Relaxed structures: NbO

In NbO, one Nb atom in 12 was replaced by Al, As or Rh. All runs used one cell of 24 atoms, in which the atoms and the lattice relaxed.

Al substituting for Nb in NbO (Pm-3m), 1 in 12, relaxed in r2SCAN:
{"group": "I4/mmm", "cell": {"a": 8.378, "c": 8.437}, "sites": [["Al", "2b", 0, 0, 0.5], ["Nb", "2a", 0, 0, 0], ["Nb", "4c", 0, 0.5, 0], ["Nb", "16n", 0, 0.2505, 0.2506], ["O", "8f", 0.25, 0.25, 0.25], ["O", "8i", 0, 0.2503, 0], ["O", "8j", 0, 0.2451, 0.5]]}

Al substituting for Nb in NbO (Pm-3m), 1 in 12, relaxed in PBEsol:
{"group": "I4/mmm", "cell": {"a": 8.337, "c": 8.379}, "sites": [["Al", "2b", 0, 0, 0.5], ["Nb", "2a", 0, 0, 0], ["Nb", "4c", 0, 0.5, 0], ["Nb", "16n", 0, 0.2503, 0.2506], ["O", "8f", 0.25, 0.25, 0.25], ["O", "8i", 0, 0.2502, 0], ["O", "8j", 0, 0.2471, 0.5]]}

Al substituting for Nb in NbO (Pm-3m), 1 in 12, relaxed in HSE06:
{"group": "I4/mmm", "cell": {"a": 8.343, "c": 8.389}, "sites": [["Al", "2b", 0, 0, 0.5], ["Nb", "2a", 0, 0, 0], ["Nb", "4c", 0, 0.5, 0], ["Nb", "16n", 0, 0.2508, 0.2506], ["O", "8f", 0.25, 0.25, 0.25], ["O", "8i", 0, 0.2502, 0], ["O", "8j", 0, 0.2464, 0.5]]}

As substituting for Nb in NbO (Pm-3m), 1 in 12, relaxed in r2SCAN:
{"group": "I4mm", "cell": {"a": 8.617, "c": 8.304}, "sites": [["As", "2a", 0, 0, 0.3449], ["Nb", "2a", 0, 0, 0.7498], ["Nb", "4b", 0, 0.5, 0.2561], ["Nb", "8d", 0, 0.2502, 0.9981], ["Nb", "8d", 0, 0.259, 0.491], ["O", "8c", 0.2487, 0.2487, 0.0006], ["O", "8d", 0, 0.2487, 0.7439], ["O", "8d", 0, 0.2703, 0.2399]]}

As substituting for Nb in NbO (Pm-3m), 1 in 12, relaxed in PBEsol:
{"group": "I4mm", "cell": {"a": 8.541, "c": 8.267}, "sites": [["As", "2a", 0, 0, 0.3344], ["Nb", "2a", 0, 0, 0.7477], ["Nb", "4b", 0, 0.5, 0.2542], ["Nb", "8d", 0, 0.2496, 0.9991], ["Nb", "8d", 0, 0.2568, 0.4923], ["O", "8c", 0.2488, 0.2488, 0.0002], ["O", "8d", 0, 0.2489, 0.7448], ["O", "8d", 0, 0.2684, 0.2413]]}

As substituting for Nb in NbO (Pm-3m), 1 in 12, relaxed in HSE06:
{"group": "I4mm", "cell": {"a": 8.566, "c": 8.265}, "sites": [["As", "2a", 0, 0, 0.34], ["Nb", "2a", 0, 0, 0.7502], ["Nb", "4b", 0, 0.5, 0.2571], ["Nb", "8d", 0, 0.2503, 0.9979], ["Nb", "8d", 0, 0.2581, 0.4908], ["O", "8c", 0.2489, 0.2489, 0.0008], ["O", "8d", 0, 0.2486, 0.7445], ["O", "8d", 0, 0.2702, 0.2401]]}

Rh substituting for Nb in NbO (Pm-3m), 1 in 12, spin-polarized, relaxed in r2SCAN:
{"group": "I4/mmm", "cell": {"a": 8.473, "c": 8.344}, "sites": [["Nb", "2a", 0, 0, 0], ["Nb", "4c", 0, 0.5, 0], ["Nb", "16n", 0, 0.2539, 0.2524], ["O", "8f", 0.25, 0.25, 0.25], ["O", "8i", 0, 0.2493, 0], ["O", "8j", 0, 0.2572, 0.5], ["Rh", "2b", 0, 0, 0.5]]}

Rh substituting for Nb in NbO (Pm-3m), 1 in 12, spin-polarized, relaxed in PBEsol:
{"group": "I4/mmm", "cell": {"a": 8.412, "c": 8.3}, "sites": [["Nb", "2a", 0, 0, 0], ["Nb", "4c", 0, 0.5, 0], ["Nb", "16n", 0, 0.2525, 0.2524], ["O", "8f", 0.25, 0.25, 0.25], ["O", "8i", 0, 0.2494, 0], ["O", "8j", 0, 0.2564, 0.5], ["Rh", "2b", 0, 0, 0.5]]}

Rh substituting for Nb in NbO (Pm-3m), 1 in 12, spin-polarized, relaxed in HSE06:
{"group": "I4/mmm", "cell": {"a": 8.44, "c": 8.294}, "sites": [["Nb", "2a", 0, 0, 0], ["Nb", "4c", 0, 0.5, 0], ["Nb", "16n", 0, 0.2545, 0.2524], ["O", "8f", 0.25, 0.25, 0.25], ["O", "8i", 0, 0.2493, 0], ["O", "8j", 0, 0.2579, 0.5], ["Rh", "2b", 0, 0, 0.5]]}
